Crystal record: InGaAl4N2P4 (Cm)

InGaAl4N2P4 was built from InAl2NP2 (Imm2; itself made from AlP by substitution) by replacing 50% of the In by Ga in an ordered pattern.

The geometry is from HSE06 (our DFT code, 420 eV cutoff) under symmetry constraints. Values from r2SCAN (our DFT code) and the machine-learned potential MACE-MPA-0 follow a separate relaxation.

Computing times, on virtual CPUs of a shared AMD EPYC server
Method | k-points | One run
HSE06 (our DFT code) | 4×4×4 | 83 s on 2 CPUs
r2SCAN (our DFT code) | 5×5×4 | 85 s on 1 CPU
r2SCAN-L (VASP) | 5×5×4 | not given
TPSS (VASP) | 5×5×4 | not given
r2SCANh (our DFT code) | 3×3×3 | 2.2 min on 1 CPU
MACE-MPA-0 | n/a | under 1 s on 1 CPU
One run is the wall time to compute the 12-atom cell from scratch, at fixed geometry with those k-points, plus any analysis of its bands, orbitals and charges, which differs between methods. Semilocal runs correct the energies, forces and stresses of HSE06 (our DFT code) and r2SCANh (our DFT code) for a coarse k-mesh, and a single run's time leaves them out.

The formation energy's elemental references include orthorhombic P.

Method | Band gap (eV) | Formation energy (eV/atom) | Volume per atom (Å³) | Bulk modulus (GPa)
HSE06 | 1.49 | −0.629 | 17.46 | 108
r2SCAN | 1.08 | −0.682 | 17.51 | 107
MACE-MPA-0 | n/a | −0.582 | 17.74 | 100

In HSE06 the gap is indirect. Local-orbital WC in the program PySCF disagrees on the band gap, giving 0.60 eV. PBEsol in our DFT code disagrees on the band gap, giving 0.61 eV.

At 0 K, PBEsol in our DFT code finds no imaginary vibration at the zone centre.

The crystal is monoclinic (Cm). Its primitive cell in extended XYZ format, in Å:
12
Lattice="1.8525 5.501 2.5716 -1.8525 5.501 -2.5716 -3.701 0 5.1404" pbc="T T T"
N 0.128 5.501 1.175
N -3.832 5.501 1.166
Al -1.872 1.56 2.706
Al 0.023 7.098 0.175
Al 0.023 3.904 0.175
Al -1.872 9.442 2.706
P -1.853 7.422 3.903
P 0.006 1.786 1.307
P -1.853 3.58 3.903
P 0.006 9.216 1.307
Ga -1.842 5.501 7.435
In -1.863 5.501 2.315